Crystal record: Y2Sc2Ag3Hg5 (P1)

This crystal was derived from YScAg4 (C2/m) by replacing 62.5% of the Ag by Hg in an ordered pattern.

Structure relaxed by PBEsol in the program VASP. Relaxed separately: the machine-learned potential PET-OMat-S.

Computing times, on virtual CPUs of a shared Intel Xeon server
Method | k-points | One run
PBEsol (VASP) | 7×5×5 | 3.9 min on 6 CPUs
r2SCAN (VASP) | 7×5×5 | 3.7 min on 12 CPUs
PET-OMat-S | n/a | under 1 s on 1 CPU
One run is the wall time to compute the 12-atom cell from scratch, at fixed geometry with those k-points, plus any analysis of its bands, orbitals and charges, which differs between methods.

The density of states is a broadened average over interpolated bands, and can be 20% or more from the value at the Fermi level itself. The k-mesh alone changes the proportions of a cell here by 16.6%, so axial ratios and single lattice constants are uncertain by about that much.

The crystal is triclinic, P1 (No. 1), with a = 5.219 Å, b = 7.472 Å, c = 7.483 Å, α = 67.2°, β = 79.3°, γ = 70.2°. Its sites are Sc (0.753, 0.752, 0.495), (0.252, 0.249, 0.506); Y (0.997, 0.000, 0.003), (0.503, 0.500, 0.999); Hg (0.171, 0.834, 0.646), (0.667, 0.345, 0.654), (0.399, 0.083, 0.186), (0.918, 0.569, 0.184), (0.591, 0.921, 0.821); Ag (0.824, 0.165, 0.347), (0.334, 0.658, 0.342), (0.090, 0.425, 0.817).

Formation energy (eV/atom): PBEsol gives −0.384, PET-OMat-S gives −0.318
Volume per atom (Å³): PBEsol gives 21.04, PET-OMat-S gives 22.18
Bulk modulus (GPa): PET-OMat-S gives 67
Density of states within 0.4 eV of E_F (states/eV per atom): PBEsol gives 0.63

It has no band gap in PBEsol.

At 0 K, PET-OMat-S finds no imaginary vibration in a supercell of 24 atoms.